Relaxed structures: Na2InGa

In Na2InGa, every Ga atom was replaced by Al, Sn or Pb. Each began in the structure of Na2InGa, and the atoms and the lattice relaxed within its symmetry.

Na2InAl (F-43m), held on the lattice of Na2InGa, relaxed in PBEsol (VASP):
{"group": "F-43m", "cell": {"a": 7.079}, "sites": [["Al", "4c", 0.25, 0.25, 0.25], ["In", "4a", 0, 0, 0], ["Na", "4b", 0, 0, 0.5], ["Na", "4d", 0.25, 0.25, 0.75]]}
